Relaxed structures: LiGaCl4

A uniaxial stress strained LiGaCl4 along [010]. Positive strain is tensile. Indices refer to the conventional cell of the ordered crystal (C2/m). On the hexagonal axes of the simpler crystal in which Li and Ga aren't told apart, [010] is of the type <11-20>. The atoms and the rest of the lattice relaxed, so that the only stress is the imposed one.

LiGaCl4 (C2/m), -3% uniaxial strain along [010], relaxed in PBE+D3(BJ) (VASP):
{"group": "C2/m", "cell": {"a": 11.907, "b": 3.448, "c": 6.159, "beta": 100.67}, "sites": [["Cl", "4i", 0.1134, 0.5, 0.8467], ["Cl", "4i", 0.1198, 0, 0.3818], ["Ga", "2d", 0, 0.5, 0.5], ["Li", "2a", 0, 0, 0]]}

LiGaCl4 (C2/m), -1.5% uniaxial strain along [010], relaxed in PBE+D3(BJ) (VASP):
{"group": "C2/m", "cell": {"a": 11.885, "b": 3.502, "c": 6.138, "beta": 101.08}, "sites": [["Cl", "4i", 0.1135, 0.5, 0.8486], ["Cl", "4i", 0.1194, 0, 0.3837], ["Ga", "2d", 0, 0.5, 0.5], ["Li", "2a", 0, 0, 0]]}

LiGaCl4 (C2/m), +1.5% uniaxial strain along [010], relaxed in PBE+D3(BJ) (VASP):
{"group": "C2/m", "cell": {"a": 11.837, "b": 3.608, "c": 6.096, "beta": 101.93}, "sites": [["Cl", "4i", 0.1138, 0.5, 0.8522], ["Cl", "4i", 0.1188, 0, 0.3871], ["Ga", "2d", 0, 0.5, 0.5], ["Li", "2a", 0, 0, 0]]}

LiGaCl4 (C2/m), +3% uniaxial strain along [010], relaxed in PBE+D3(BJ) (VASP):
{"group": "C2/m", "cell": {"a": 11.815, "b": 3.662, "c": 6.075, "beta": 102.39}, "sites": [["Cl", "4i", 0.114, 0.5, 0.854], ["Cl", "4i", 0.1185, 0, 0.3888], ["Ga", "2d", 0, 0.5, 0.5], ["Li", "2a", 0, 0, 0]]}

LiGaCl4 (C2/m), +3% uniaxial strain along [010], other dimensions held, relaxed in PBE+D3(BJ) (VASP):
{"group": "C2/m", "cell": {"a": 11.865, "b": 3.662, "c": 6.117, "beta": 101.54}, "sites": [["Cl", "4i", 0.1127, 0.5, 0.8495], ["Cl", "4i", 0.1178, 0, 0.3863], ["Ga", "2d", 0, 0.5, 0.5], ["Li", "2a", 0, 0, 0]]}
